Crystal record: NiCu3Al2 (P-3m1)

The starting structure is that of Al (Fm-3m), with 1/2 of the Al replaced by Cu and 1/6 of the Al replaced by Ni in one ordered arrangement.

How was it computed?
We optimised the atoms and lattice with plane-wave r2SCAN in our DFT code, keeping the symmetry. For comparison we relaxed it with the hybrid HSE06 (our DFT code) and PBEsol (our DFT code).

Computing times, on virtual CPUs of a shared AMD EPYC server
Method | k-points | One run
r2SCAN (our DFT code) | 16×16×3 | 33 s on 1 CPU
r2SCAN (VASP) | 16×16×3 | not given
PBEsol (our DFT code) | 16×16×3 | 35 s on 1 CPU
MS2 (VASP) | 16×16×3 | not given
OFR2 (VASP) | 16×16×3 | not given
HSE06 (our DFT code) | 13×13×3 | 70 s on 4 CPUs
RPA@r2SCAN (VASP) | n/a | not given
PBEsol+DMFT (w2dynamics) | 22×22×4 | not given
One run is the wall time to compute the 6-atom cell from scratch, at fixed geometry with those k-points, plus any analysis of its bands, orbitals and charges, which differs between methods. The RPA's time for a cell covers about twenty starts of its program, on the primitive cell and several k-meshes, which count as one run. DMFT's k-points and times are for primitive cells, which can have fewer atoms, and one run covers its bands and all the iterations of its loop.

The properties listed below are for a state with no moment on Ni. HSE06 tends to make a metal's bands too wide and its moments too large, so a GGA is often nearer to measurement. The density of states is a broadened average over interpolated bands, and can be 20% or more from the value at the Fermi level itself.

Where are the atoms?
The crystal is trigonal (P-3m1). Its primitive cell in extended XYZ format, in Å:
6
Lattice="2.655 0 0 -1.3275 2.2993 0 0 0 12.2115" pbc="T T T"
Al 0 1.533 8.197
Al 1.328 0.766 4.015
Ni 0 0 0
Cu 0 1.533 1.963
Cu 1.328 0.766 10.248
Cu 0 0 6.106

What does the calculation predict?
Property | r2SCAN | HSE06 | PBEsol
Formation energy (eV/atom) | −0.029 | 0.004 | −0.035
Volume per atom (Å³) | 12.42 | 12.78 | 12.35
Bulk modulus (GPa) | n/a | 123 | 142
Density of states at E_F (states/eV per atom) | 0.49 | 0.37 | 0.52
Shear modulus (GPa) | n/a | n/a | 56
Debye temperature from elasticity (K) | n/a | n/a | 413

It has no band gap in r2SCAN. It has none in HSE06 either. The force field EAM disagrees on the shear modulus, giving 24 GPa. Dynamical mean-field theory (PBEsol+DMFT in w2dynamics; U = 8.5 eV and J = 0.93 eV on Ni d) describes the paramagnet at 600 K. Such results depend on U and J. The paramagnet is a Fermi liquid. It has a mass enhancement of 1.5 and no large unscreened d moment.

What is known of its stability?
At 0 K, r2SCAN finds no imaginary vibration at the zone centre. The RPA's numerical error is about 5 meV per atom in a crystal with a clear gap and 15 in one without, or at times three times that, so it doesn't resolve smaller differences. Its formation energies count from magnetic elements whose own energies can be 0.1 to 0.2 eV per atom off. In RPA@r2SCAN (VASP), at the r2SCAN geometry, this crystal's formation energy from the elements is −0.027 eV/atom.